Relaxed structures: TiTaFeCo

In TiTaFeCo, every Co atom was replaced by Ni, Rh, Ir or Pt. Each began in the structure of TiTaFeCo, and the atoms and the lattice relaxed within its symmetry.

TiTaFeCo (F-43m), spin-polarized, relaxed in r2SCAN (our DFT code):
{"group": "F-43m", "cell": {"a": 6.047}, "sites": [["Co", "4c", 0.25, 0.25, 0.25], ["Fe", "4d", 0.25, 0.25, 0.75], ["Ta", "4b", 0, 0, 0.5], ["Ti", "4a", 0, 0, 0]]}

TiTaFeCo (F-43m), spin-polarized, relaxed in r2SCAN+rVV10 (our DFT code):
{"group": "F-43m", "cell": {"a": 6.028}, "sites": [["Co", "4d", 0.25, 0.25, 0.75], ["Fe", "4c", 0.25, 0.25, 0.25], ["Ta", "4b", 0, 0, 0.5], ["Ti", "4a", 0, 0, 0]]}

TiTaFeNi (F-43m), spin-polarized, relaxed in PBEsol (our DFT code):
{"group": "F-43m", "cell": {"a": 5.982}, "sites": [["Fe", "4c", 0.25, 0.25, 0.25], ["Ni", "4d", 0.25, 0.25, 0.75], ["Ta", "4b", 0, 0, 0.5], ["Ti", "4a", 0, 0, 0]]}

TiTaFeNi (F-43m), spin-polarized, relaxed in LDA (VASP):
{"group": "F-43m", "cell": {"a": 5.928}, "sites": [["Fe", "4d", 0.25, 0.25, 0.75], ["Ni", "4c", 0.25, 0.25, 0.25], ["Ta", "4b", 0, 0, 0.5], ["Ti", "4a", 0, 0, 0]]}

TiTaFeNi (F-43m), spin-polarized, relaxed in r2SCAN+rVV10 (our DFT code) (doubtful):
{"group": "F-43m", "cell": {"a": 6.042}, "sites": [["Fe", "4d", 0.25, 0.25, 0.75], ["Ni", "4c", 0.25, 0.25, 0.25], ["Ta", "4b", 0, 0, 0.5], ["Ti", "4a", 0, 0, 0]]}

TiTaFeRh (F-43m), spin-polarized, relaxed in PBEsol (our DFT code):
{"group": "F-43m", "cell": {"a": 6.119}, "sites": [["Fe", "4c", 0.25, 0.25, 0.25], ["Rh", "4d", 0.25, 0.25, 0.75], ["Ta", "4b", 0, 0, 0.5], ["Ti", "4a", 0, 0, 0]]}

TiTaFeRh (F-43m), spin-polarized, relaxed in LDA (VASP):
{"group": "F-43m", "cell": {"a": 6.063}, "sites": [["Fe", "4c", 0.25, 0.25, 0.25], ["Rh", "4d", 0.25, 0.25, 0.75], ["Ta", "4b", 0, 0, 0.5], ["Ti", "4a", 0, 0, 0]]}

TiTaFeRh (F-43m), spin-polarized, relaxed in r2SCAN+rVV10 (our DFT code):
{"group": "F-43m", "cell": {"a": 6.164}, "sites": [["Fe", "4d", 0.25, 0.25, 0.75], ["Rh", "4c", 0.25, 0.25, 0.25], ["Ta", "4b", 0, 0, 0.5], ["Ti", "4a", 0, 0, 0]]}

TiTaFeIr (F-43m), spin-polarized, relaxed in PBEsol (our DFT code):
{"group": "F-43m", "cell": {"a": 6.145}, "sites": [["Fe", "4d", 0.25, 0.25, 0.75], ["Ir", "4c", 0.25, 0.25, 0.25], ["Ta", "4b", 0, 0, 0.5], ["Ti", "4a", 0, 0, 0]]}

TiTaFeIr (F-43m), spin-polarized, relaxed in LDA (VASP):
{"group": "F-43m", "cell": {"a": 6.101}, "sites": [["Fe", "4d", 0.25, 0.25, 0.75], ["Ir", "4c", 0.25, 0.25, 0.25], ["Ta", "4b", 0, 0, 0.5], ["Ti", "4a", 0, 0, 0]]}

TiTaFeIr (F-43m), spin-polarized, relaxed in r2SCAN+rVV10 (our DFT code):
{"group": "F-43m", "cell": {"a": 6.181}, "sites": [["Fe", "4d", 0.25, 0.25, 0.75], ["Ir", "4c", 0.25, 0.25, 0.25], ["Ta", "4b", 0, 0, 0.5], ["Ti", "4a", 0, 0, 0]]}

TiTaFePt (F-43m), spin-polarized, unstable to distortion according to a learned potential, relaxed in PBEsol (our DFT code):
{"group": "F-43m", "cell": {"a": 6.198}, "sites": [["Fe", "4d", 0.25, 0.25, 0.75], ["Pt", "4c", 0.25, 0.25, 0.25], ["Ta", "4b", 0, 0, 0.5], ["Ti", "4a", 0, 0, 0]]}

TiTaFePt (F-43m), spin-polarized, unstable to distortion according to a learned potential, relaxed in LDA (VASP):
{"group": "F-43m", "cell": {"a": 6.148}, "sites": [["Fe", "4c", 0.25, 0.25, 0.25], ["Pt", "4d", 0.25, 0.25, 0.75], ["Ta", "4b", 0, 0, 0.5], ["Ti", "4a", 0, 0, 0]]}

TiTaFePt (F-43m), spin-polarized, unstable to distortion according to a learned potential, relaxed in r2SCAN+rVV10 (our DFT code):
{"group": "F-43m", "cell": {"a": 6.24}, "sites": [["Fe", "4d", 0.25, 0.25, 0.75], ["Pt", "4c", 0.25, 0.25, 0.25], ["Ta", "4b", 0, 0, 0.5], ["Ti", "4a", 0, 0, 0]]}

TiTaFePt (F-43m), held on the lattice of TiTaFeCo, spin-polarized, relaxed in r2SCAN (our DFT code):
{"group": "F-43m", "cell": {"a": 6.047}, "sites": [["Fe", "4c", 0.25, 0.25, 0.25], ["Pt", "4d", 0.25, 0.25, 0.75], ["Ta", "4b", 0, 0, 0.5], ["Ti", "4a", 0, 0, 0]]}

TiTaFePt (F-43m), held on the lattice of TiTaFeCo, spin-polarized, relaxed in PBEsol (our DFT code):
{"group": "F-43m", "cell": {"a": 5.971}, "sites": [["Fe", "4c", 0.25, 0.25, 0.25], ["Pt", "4d", 0.25, 0.25, 0.75], ["Ta", "4b", 0, 0, 0.5], ["Ti", "4a", 0, 0, 0]]}

TiTaFePt (F-43m), held on the lattice of TiTaFeCo, spin-polarized, relaxed in LDA (VASP):
{"group": "F-43m", "cell": {"a": 5.905}, "sites": [["Fe", "4d", 0.25, 0.25, 0.75], ["Pt", "4c", 0.25, 0.25, 0.25], ["Ta", "4b", 0, 0, 0.5], ["Ti", "4a", 0, 0, 0]]}

TiTaFePt (F-43m), held on the lattice of TiTaFeCo, spin-polarized, relaxed in r2SCAN+rVV10 (our DFT code):
{"group": "F-43m", "cell": {"a": 6.028}, "sites": [["Fe", "4c", 0.25, 0.25, 0.25], ["Pt", "4d", 0.25, 0.25, 0.75], ["Ta", "4b", 0, 0, 0.5], ["Ti", "4a", 0, 0, 0]]}
